Relaxed structures: BaMg2Bi2

The amount of In in strained BaMg2Bi2 was varied, by putting it in place of one Mg atom in cells of 30, 15 and 10 atoms. In each cell the atoms and the lattice normal to the strained plane relaxed.

In substituting for Mg in BaMg2Bi2 (P-3m1), under +1.5% of biaxial strain in the (0001) plane, 8.33% In, relaxed in PBE (VASP):
{"group": "P31m", "cell": {"a": 8.648, "c": 16.548}, "sites": [["Ba", "3c", 0, 0.6667, 0.5004], ["Ba", "3c", 0, 0.6705, 0.9981], ["Bi", "1a", 0, 0, 0.366], ["Bi", "1a", 0, 0, 0.8671], ["Bi", "2b", "1/3", "2/3", 0.37], ["Bi", "2b", "1/3", "2/3", 0.8679], ["Bi", "3c", 0, 0.3331, 0.6319], ["Bi", "3c", 0, 0.3455, 0.1325], ["In", "1a", 0, 0, 0.1806], ["Mg", "1a", 0, 0, 0.6869], ["Mg", "2b", "1/3", "2/3", 0.1914], ["Mg", "2b", "1/3", "2/3", 0.6876], ["Mg", "3c", 0, 0.3343, 0.8117], ["Mg", "3c", 0, 0.337, 0.314]]}

In substituting for Mg in BaMg2Bi2 (P-3m1), under +1.5% of biaxial strain in the (0001) plane, 16.7% In, spin-polarized, relaxed in PBE (VASP):
{"group": "P31m", "cell": {"a": 8.648, "c": 8.262}, "sites": [["Ba", "3c", 0, 0.6736, 0.002], ["Bi", "1a", 0, 0, 0.2712], ["Bi", "2b", "1/3", "2/3", 0.2586], ["Bi", "3c", 0, 0.3488, 0.7353], ["In", "1a", 0, 0, 0.6446], ["Mg", "2b", "1/3", "2/3", 0.6176], ["Mg", "3c", 0, 0.3385, 0.3734]]}

In substituting for Mg in BaMg2Bi2 (P-3m1), under +1.5% of biaxial strain in the (0001) plane, 25% In, relaxed in PBE (VASP):
10
Lattice="2.4965 -4.324 0 2.4965 4.324 0 0 0 16.4577" pbc="T T T"
Bi 2.496 -1.441 2.208
In 2.496 1.441 3.034
Mg 2.496 -1.441 5.201
Bi 2.496 1.441 6.078
Ba 0 0 8.233
Bi 2.496 -1.441 10.397
Mg 2.496 1.441 11.299
Mg 2.496 -1.441 13.368
Bi 2.496 1.441 14.288
Ba 0 0 16.411
